Relaxed structures: LiC

One point defect at a time was put into strained LiC: Li vacancy; Li interstitial. The perfect cell has 64 atoms. Its lattice was held, and the atoms relaxed.

A neutral Li vacancy in LiC (Immm), under -1% of biaxial strain in the (001) plane, 64-atom cell, spin-polarized, relaxed in PBE:
{"group": "Imm2", "cell": {"a": 9.564, "b": 14.369, "c": 10.774}, "sites": [["C", "4c", 0.1756, 0, 0.2556], ["C", "4c", 0.1842, 0.5, 0.2492], ["C", "4c", 0.1844, 0, 0.7497], ["C", "4c", 0.1966, 0.5, 0.7285], ["C", "8e", 0.0656, 0.3705, 0.0058], ["C", "8e", 0.0657, 0.1247, 0.9983], ["C", "8e", 0.0657, 0.374, 0.4988], ["C", "8e", 0.0658, 0.1246, 0.5021], ["C", "8e", 0.1839, 0.2513, 0.7508], ["C", "8e", 0.1847, 0.2476, 0.252], ["Li", "2a", 0, 0, 0.1261], ["Li", "2a", 0, 0, 0.3764], ["Li", "2a", 0, 0, 0.6324], ["Li", "2a", 0, 0, 0.8683], ["Li", "2b", 0, 0.5, 0.1197], ["Li", "2b", 0, 0.5, 0.3668], ["Li", "2b", 0, 0.5, 0.6385], ["Li", "4d", 0, 0.2481, 0.3703], ["Li", "4d", 0, 0.2482, 0.1327], ["Li", "4d", 0, 0.2507, 0.6321], ["Li", "4d", 0, 0.2516, 0.8712], ["Li", "8e", 0.2434, 0.3796, 0.8803], ["Li", "8e", 0.2495, 0.3732, 0.1216], ["Li", "8e", 0.2496, 0.3746, 0.3799], ["Li", "8e", 0.2496, 0.1266, 0.1165]]}

A neutral Li interstitial in LiC (Immm), under -1% of biaxial strain in the (001) plane, 64-atom cell, relaxed in PBE:
{"group": "Immm", "cell": {"a": 9.564, "b": 10.774, "c": 14.369}, "sites": [["C", "8m", 0.1786, 0.5, 0.119], ["C", "8m", 0.1837, 0, 0.1245], ["C", "8m", 0.1845, 0.5, 0.3745], ["C", "8m", 0.1894, 0, 0.3757], ["C", "8n", 0.0658, 0.2509, 0.5], ["C", "8n", 0.066, 0.2593, 0], ["C", "16o", 0.0659, 0.2482, 0.2522], ["Li", "2d", 0, 0.5, 0], ["Li", "8l", 0, 0.1179, 0.3752], ["Li", "8l", 0, 0.1182, 0.1248], ["Li", "8l", 0, 0.3737, 0.138], ["Li", "8l", 0, 0.3817, 0.3764], ["Li", "8n", 0.2448, 0.132, 0.5], ["Li", "8n", 0.2488, 0.1308, 0], ["Li", "16o", 0.2496, 0.1301, 0.2495]]}
